Crystal record: TiReFe4 (F-43m)

This crystal was built from TiMnFe4 (F-43m) by replacing Mn by Re.

We optimised the atoms and lattice with plane-wave r2SCAN in VASP, keeping the symmetry. For comparison we relaxed it with PBEsol (VASP) and the machine-learned potential PET-OMat-S.

Computing times, on virtual CPUs of a shared Intel Xeon server
Method | k-points | One run
r2SCAN (VASP) | 9×9×9 | not given
r2SCAN (GPAW) | 9×9×9 | 2.2 min on 8 CPUs
PBEsol (VASP) | 9×9×9 | not given
rSCAN (VASP) | 9×9×9 | not given
PET-OMat-S | n/a | under 1 s on 1 CPU
PBEsol+DMFT (w2dynamics) | 16×16×16 | not given
One run is the wall time to compute the 6-atom cell from scratch, at fixed geometry with those k-points, plus any analysis of its bands, orbitals and charges, which differs between methods. DMFT's k-points and times are for primitive cells, which can have fewer atoms, and one run covers its bands and all the iterations of its loop.

r2SCAN tends to overstate a metal's moments. The density of states is a broadened average over interpolated bands, and can be 20% or more from the value at the Fermi level itself. Bulk TiReFe4 was computed with parallel spins. At its relaxed geometry under PBEsol, the lower of two antiparallel starts ends within 15 meV per magnetic atom, so the true order is left open. That test may not hold for r2SCAN, which finds much larger moments.

Property | Method and value
Formation energy (eV/atom) | r2SCAN gives −0.041, PBEsol gives −0.153, PET-OMat-S gives −0.131
Spin moment per atom (μB) | r2SCAN gives 1.72, PBEsol gives 0.70
Volume per atom (Å³) | r2SCAN gives 12.88, PBEsol gives 11.68, PET-OMat-S gives 12.24
Bulk modulus (GPa) | PET-OMat-S gives 170
Density of states at E_F (states/eV per atom) | r2SCAN gives 0.60, PBEsol gives 1.44

It has no band gap in r2SCAN, and the states at the Fermi level are mainly Fe d and Re d. Dynamical mean-field theory (PBEsol+DMFT in w2dynamics; U = 6.6 eV and J = 0.82 eV on Fe d; U = 3.7 eV and J = 0.57 eV on Ti d) describes the paramagnet at 600 K. Such results depend on U and J. The paramagnet is a metal whose quasiparticles are damped, so its mass enhancement is rough. It has a mass enhancement of 2.1 and unscreened d moments of up to 1.0 μB.

At 0 K, PET-OMat-S finds no imaginary vibration in a supercell of 48 atoms.

data_TiReFe4
_symmetry_space_group_name_H-M 'F-43m'
_symmetry_Int_Tables_number 216
_cell_length_a 6.761
_cell_length_b 6.761
_cell_length_c 6.761
_cell_angle_alpha 90
_cell_angle_beta 90
_cell_angle_gamma 90
loop_
_atom_site_label
_atom_site_fract_x
_atom_site_fract_y
_atom_site_fract_z
Ti1 0 0 0
Re1 0.25 0.25 0.25
Fe1 0.1249 0.1249 0.6249